Relaxed structures: SnPI

Shear strain was applied to SnPI between [010] and [001]. The strain is the decrease of the right angle between them, in hundredths of a radian. Indices refer to the conventional cell of the ordered crystal (Cm). Only the atoms relaxed in the strained cells.

SnPI (Cm), +1.12% shear strain between [010] and [001], relaxed in PBEsol:
12
Lattice="3.8528 -5.0305 -5.1346 -3.9093 -5.074 -5.1346 0.0511 9.1189 -0.0002" pbc="T T T"
I 0.003 1.655 -6.893
Sn -2.003 -0.728 -6.623
Sn 1.988 -0.704 -6.624
P -0.003 -2.29 -6.244
P -1.901 3.967 -4.067
P 1.945 3.976 -4.063
Sn -0.03 -3.435 -3.995
Sn 0.023 2.262 -3.957
I 1.942 0.148 -3.433
I -1.931 0.155 -3.431
P 0.015 6.143 -1.439
I 0.027 2.16 -0.578

SnPI (Cm), +2.25% shear strain between [010] and [001], relaxed in PBEsol:
12
Lattice="3.8242 -5.0086 -5.1346 -3.9379 -5.0959 -5.1346 0.1026 9.1189 -0.0002" pbc="T T T"
I 0.007 1.655 -6.893
Sn -2.01 -0.74 -6.623
Sn 1.981 -0.693 -6.624
P -0.007 -2.29 -6.244
P -1.879 3.963 -4.068
P 1.967 3.98 -4.061
Sn -0.06 -3.435 -3.995
Sn 0.045 2.262 -3.958
I 1.948 0.146 -3.435
I -1.926 0.158 -3.431
P 0.031 6.143 -1.438
I 0.054 2.16 -0.579

SnPI (Cm), +3.38% shear strain between [010] and [001], relaxed in PBEsol:
12
Lattice="3.7957 -4.9867 -5.1346 -3.9664 -5.1179 -5.1346 0.1541 9.1189 -0.0002" pbc="T T T"
I 0.011 1.654 -6.892
Sn -2.019 -0.75 -6.619
Sn 1.973 -0.685 -6.627
P -0.013 -2.291 -6.243
P -1.855 3.957 -4.073
P 1.991 3.987 -4.057
Sn -0.09 -3.434 -3.994
Sn 0.072 2.263 -3.959
I 1.953 0.141 -3.438
I -1.921 0.165 -3.429
P 0.043 6.142 -1.437
I 0.081 2.159 -0.579
